Crystal record: VCr3Rh20 (Fmm2)

VCr3Rh20 was derived from CrRh5 (P-62m) by replacing 25% of the Cr by V in an ordered pattern.

We optimised the atoms and lattice with plane-wave r2SCAN, keeping the symmetry. For comparison we relaxed it with the hybrid HSE06, PBEsol and the machine-learned potential SevenNet-0.

Computing times, on virtual CPUs of a shared AMD EPYC server
Method | k-points | One run
r2SCAN | 5×5×5 | 4.3 min on 2 CPUs
PBEsol | 5×5×5 | 2.2 min on 2 CPUs
r2SCAN+rVV10 | 5×5×5 | 1.9 min on 2 CPUs
HSE06 | 5×5×5 | 3 min on 16 CPUs
SevenNet-0 | n/a | under 1 s on 1 CPU
One run is the wall time to compute the 24-atom cell from scratch, at fixed geometry with those k-points, plus any analysis of its bands, orbitals and charges, which differs between methods.

The properties listed below are for a state with no moment on Cr. HSE06 tends to make a metal's bands too wide and its moments too large, so a GGA is often nearer to measurement. The density of states is a broadened average over interpolated bands, and can be 20% or more from the value at the Fermi level itself. The k-mesh alone can make changes of about 3% in the density of states, so its trend here is hardly resolved.

data_VCr3Rh20
_symmetry_space_group_name_H-M 'Fmm2'
_symmetry_Int_Tables_number 42
_cell_length_a 8.544
_cell_length_b 16.136
_cell_length_c 9.315
_cell_angle_alpha 90
_cell_angle_beta 90
_cell_angle_gamma 90
loop_
_atom_site_label
_atom_site_fract_x
_atom_site_fract_y
_atom_site_fract_z
V1 0 0 0.0002
Cr1 0 0.2499 0.2503
Cr2 0 0 0.5004
Rh1 0 0.167 0.0001
Rh2 0 0.4166 0.25
Rh3 0 0.0839 0.2504
Rh4 0 0.1669 0.4997
Rh5 0.2487 0 0.3344
Rh6 0.25 0.25 0.0856
Rh7 0.2504 0.1678 0.3322
Rh8 0.2508 0.0826 0.0824

At 0 K, PBEsol finds no imaginary vibration at the zone centre.

Method | Formation energy (eV/atom) | Volume per atom (Å³) | Bulk modulus (GPa) | Density of states within 0.4 eV of E_F (states/eV per atom)
r2SCAN | −0.075 | 13.38 | n/a | 1.12
HSE06 | 0.038 | 13.12 | n/a | 0.81
PBEsol | −0.117 | 13.19 | n/a | 1.14
SevenNet-0 | −0.109 | 13.99 | 241 | n/a

It has no band gap in r2SCAN, and the states at the Fermi level are mainly Rh d. It has none in HSE06 either.